Relaxed structures: Ti3AlC

In Ti3AlC, every C atom was replaced by N, Si or Ge. Each began in the structure of Ti3AlC, and the atoms and the lattice relaxed within its symmetry.

Ti3AlC (Pm-3m), relaxed in WC (Quantum ESPRESSO):
{"group": "Pm-3m", "cell": {"a": 4.145}, "sites": [["Al", "1a", 0, 0, 0], ["C", "1b", 0.5, 0.5, 0.5], ["Ti", "3c", 0, 0.5, 0.5]]}

Ti3AlSi (Pm-3m), unstable to distortion according to a learned potential, relaxed in r2SCAN (VASP):
{"group": "Pm-3m", "cell": {"a": 4.577}, "sites": [["Al", "1a", 0, 0, 0], ["Si", "1b", 0.5, 0.5, 0.5], ["Ti", "3c", 0, 0.5, 0.5]]}

Ti3AlSi (Pm-3m), unstable to distortion according to a learned potential, relaxed in PBEsol (ABINIT):
{"group": "Pm-3m", "cell": {"a": 4.548}, "sites": [["Al", "1a", 0, 0, 0], ["Si", "1b", 0.5, 0.5, 0.5], ["Ti", "3c", 0, 0.5, 0.5]]}

Ti3AlSi (Pm-3m), unstable to distortion according to a learned potential, relaxed in WC (Quantum ESPRESSO):
{"group": "Pm-3m", "cell": {"a": 4.555}, "sites": [["Al", "1a", 0, 0, 0], ["Si", "1b", 0.5, 0.5, 0.5], ["Ti", "3c", 0, 0.5, 0.5]]}

Ti3AlGe (Pm-3m), unstable to distortion according to a learned potential, relaxed in r2SCAN (VASP):
{"group": "Pm-3m", "cell": {"a": 4.653}, "sites": [["Al", "1a", 0, 0, 0], ["Ge", "1b", 0.5, 0.5, 0.5], ["Ti", "3c", 0, 0.5, 0.5]]}

Ti3AlGe (Pm-3m), unstable to distortion according to a learned potential, relaxed in WC (Quantum ESPRESSO):
{"group": "Pm-3m", "cell": {"a": 4.628}, "sites": [["Al", "1a", 0, 0, 0], ["Ge", "1b", 0.5, 0.5, 0.5], ["Ti", "3c", 0, 0.5, 0.5]]}
